Relaxed structures: Pt2Au2CdGe

Hydrostatic pressure was applied to Pt2Au2CdGe. The atoms and the lattice relaxed at each pressure.

Pt2Au2CdGe (P-6m2), at 1.5 GPa, relaxed in PBE (Quantum ESPRESSO):
{"group": "P-6m2", "cell": {"a": 4.609, "c": 5.61}, "sites": [["Au", "2g", 0, 0, 0.2504], ["Cd", "1d", "1/3", "2/3", 0.5], ["Ge", "1e", "2/3", "1/3", 0], ["Pt", "1c", "1/3", "2/3", 0], ["Pt", "1f", "2/3", "1/3", 0.5]]}

Pt2Au2CdGe (P-6m2), at 3 GPa, relaxed in PBE (Quantum ESPRESSO):
{"group": "P-6m2", "cell": {"a": 4.595, "c": 5.59}, "sites": [["Au", "2g", 0, 0, 0.2503], ["Cd", "1d", "1/3", "2/3", 0.5], ["Ge", "1e", "2/3", "1/3", 0], ["Pt", "1c", "1/3", "2/3", 0], ["Pt", "1f", "2/3", "1/3", 0.5]]}

Pt2Au2CdGe (P-6m2), at 4.5 GPa, relaxed in PBE (Quantum ESPRESSO):
{"group": "P-6m2", "cell": {"a": 4.581, "c": 5.571}, "sites": [["Au", "2g", 0, 0, 0.2502], ["Cd", "1d", "1/3", "2/3", 0.5], ["Ge", "1e", "2/3", "1/3", 0], ["Pt", "1c", "1/3", "2/3", 0], ["Pt", "1f", "2/3", "1/3", 0.5]]}
